GdPd3As2 (C2/m)

The starting structure is Materials Project mp-662714.

VASP relaxed the atoms and the lattice in PBE+U, with PBE PAW potentials (As, Pd, Gd), a 520 eV cutoff, Gaussian smearing of 0.1 eV, U = 6 eV on Gd f and 7×7×3 k-points along the computed cell's own vectors. The spins are collinear and spin–orbit coupling is left out, so no moment has an orbital part. An atom's moment is the part within a sphere round it, so the atoms' moments needn't add up to the cell's. In a test, a search of spin orders like the one below ended with antiparallel spins for three in four known antiferromagnets, and with parallel ones for seven in eight ferromagnets.

Computing times, on virtual CPUs of a shared Intel Xeon server
Method | k-points | Work | Runs | Total CPU time
PBE+U (VASP) | 7×7×3 | 1 cell of 18 atoms, relaxed | 7 | 19 h
A total includes any relaxation, mostly from another method's geometry, and further runs for band edges, spin states, other properties or references, whose cells and meshes can differ.

The PBE+U formation energy is against the pure elements, each relaxed by the same method, and has no fitted corrections. In a test on known compounds, such values lay typically 0.05 eV per atom from measured enthalpies, and over 0.18 in one case of ten. It doesn't show whether the crystal is stable against other compounds.

The crystal is monoclinic (C2/m). Its 18-atom cell in POSCAR format:
GdPd3As2
1.0
0 -4.0939 0
-8.3771 2.0469 0.0055
3.0807 0 -9.5999
As Pd Gd
6 9 3
Direct
0.3638 0.7277 0.5465
0.5398 0.0795 0.7878
0.801 0.6019 0.8687
0.6362 0.2723 0.4535
0.199 0.3981 0.1313
0.4602 0.9205 0.2122
0.6801 0.3602 0.9655
0.9574 0.9149 0.669
0.222 0.444 0.3889
0.3199 0.6398 0.0345
0.3785 0.7569 0.8026
0.6215 0.2431 0.1974
0.0426 0.0851 0.331
0.5 0 0.5
0.778 0.556 0.6111
0.1524 0.3048 0.6975
0 0 0
0.8476 0.6952 0.3025

Spin moments in μB, in the same order of atoms:
PBE+U: 0.00 −0.02 −0.01 0.00 0.00 0.00 0.00 −0.01 0.01 0.01 −0.01 0.00 0.00 0.00 0.00 6.91 6.91 −6.91

Net spin moment of the 18-atom cell: PBE+U gives 7.17 μB
Formation energy: PBE+U gives −0.782 eV/atom
Volume: PBE+U gives 18.29 Å³ per atom

In PBE+U the state given has antiparallel spins that don't cancel, and no gap or one of under 0.1 eV. Its spins started with sizes of 7 μB on Gd. The crystal was first relaxed from a start with parallel spins, and two other patterns of signs were then tried at that geometry. The lower lay 1 meV per atom of Gd below the first state, so it was relaxed in its turn and is the one given. The first had parallel spins, with a net moment of 21.45 μB for this cell. So small a difference leaves the true order open. The relaxation kept the symmetry of the atoms and their starting spins. Any distortions of under 0.02 Å were then averaged out.